Relaxed structures: W2MoC3

In W2MoC3, one C atom in 12 (next to 6 W) was replaced by B or P. All runs used one cell of 24 atoms, in which the atoms and the lattice relaxed.

B substituting for C (next to 6 W) in W2MoC3 (P-6m2), 1 in 12, relaxed in r2SCAN (VASP):
{"group": "P-6m2", "cell": {"a": 5.844, "c": 8.527}, "sites": [["B", "1a", 0, 0, 0], ["C", "2g", 0, 0, 0.3335], ["C", "3j", 0.5004, 0.0007, 0], ["C", "6n", 0.0007, 0.5004, 0.335], ["Mo", "1d", "1/3", "2/3", 0.5], ["Mo", "3k", 0.3325, 0.1663, 0.5], ["W", "2h", "1/3", "2/3", 0.167], ["W", "6n", 0.3352, 0.1676, 0.168]]}

B substituting for C (next to 6 W) in W2MoC3 (P-6m2), 1 in 12, relaxed in PBE (VASP):
{"group": "P-6m2", "cell": {"a": 5.856, "c": 8.552}, "sites": [["B", "1a", 0, 0, 0], ["C", "2g", 0, 0, 0.3337], ["C", "3j", 0.5003, 0.0006, 0], ["C", "6n", 0.0007, 0.5003, 0.3353], ["Mo", "1d", "1/3", "2/3", 0.5], ["Mo", "3k", 0.3325, 0.1663, 0.5], ["W", "2h", "1/3", "2/3", 0.1671], ["W", "6n", 0.3353, 0.1677, 0.1682]]}

P substituting for C (next to 6 W) in W2MoC3 (P-6m2), 1 in 12, relaxed in r2SCAN (VASP):
{"group": "P-6m2", "cell": {"a": 5.895, "c": 8.602}, "sites": [["C", "2g", 0, 0, 0.3351], ["C", "3j", 0.5016, 0.0033, 0], ["C", "6n", 0.0027, 0.5014, 0.3361], ["Mo", "1d", "1/3", "2/3", 0.5], ["Mo", "3k", 0.3312, 0.1656, 0.5], ["P", "1a", 0, 0, 0], ["W", "2h", "1/3", "2/3", 0.1671], ["W", "6n", 0.3459, 0.1729, 0.1739]]}

P substituting for C (next to 6 W) in W2MoC3 (P-6m2), 1 in 12, relaxed in PBE (VASP):
{"group": "P-6m2", "cell": {"a": 5.908, "c": 8.63}, "sites": [["C", "2g", 0, 0, 0.3354], ["C", "3j", 0.5016, 0.0033, 0], ["C", "6n", 0.0028, 0.5014, 0.3366], ["Mo", "1d", "1/3", "2/3", 0.5], ["Mo", "3k", 0.3312, 0.1656, 0.5], ["P", "1a", 0, 0, 0], ["W", "2h", "1/3", "2/3", 0.1671], ["W", "6n", 0.3461, 0.173, 0.1742]]}
